Crystal record: Nb2Zr2N3 (I4/mmm)

Nb2Zr2N3 was built from Nb2Mo2N3 (I4/mmm; itself made from Nb4N3 by substitution) by replacing Mo by Zr.

PBE: plane-wave DFT (Quantum ESPRESSO), gave the structure
PET-OMat-S: machine-learned potential, relaxed for itself

Computing times, on virtual CPUs of a shared server
Method | k-points | One run
PBE (Quantum ESPRESSO) | 13×13×13 | 2.6 min on 16 CPUs
PET-OMat-S | n/a | under 1 s on 1 CPU
One run is the wall time to compute the 7-atom cell from scratch, at fixed geometry with those k-points, plus any analysis of its bands, orbitals and charges, which differs between methods.

The density of states is a broadened average over interpolated bands, and can be 20% or more from the value at the Fermi level itself.

The crystal is tetragonal (I4/mmm). Its primitive cell in POSCAR format:
Nb2Zr2N3
1.0
-2.2679 2.2679 4.3874
2.2679 -2.2679 4.3874
2.2679 2.2679 -4.3874
N Nb Zr
3 2 2
Direct
0.25 0.75 0.5
0.75 0.25 0.5
0 0 0
0 0.5 0.5
0.5 0 0.5
0.7521 0.7521 0
0.2479 0.2479 0

Method | Formation energy (eV/atom) | Volume per atom (Å³) | Bulk modulus (GPa) | Density of states at E_F (states/eV per atom)
PBE | −1.329 | 12.89 | n/a | 0.47
PET-OMat-S | −1.337 | 12.93 | 227 | n/a

It has no band gap in PBE, and the states at the Fermi level are mainly Nb d and Zr d. Local-orbital PBEsol in the program SIESTA disagrees on the formation energy, giving −1.695 eV/atom.

At 0 K, PET-OMat-S finds no imaginary vibration in a supercell of 56 atoms.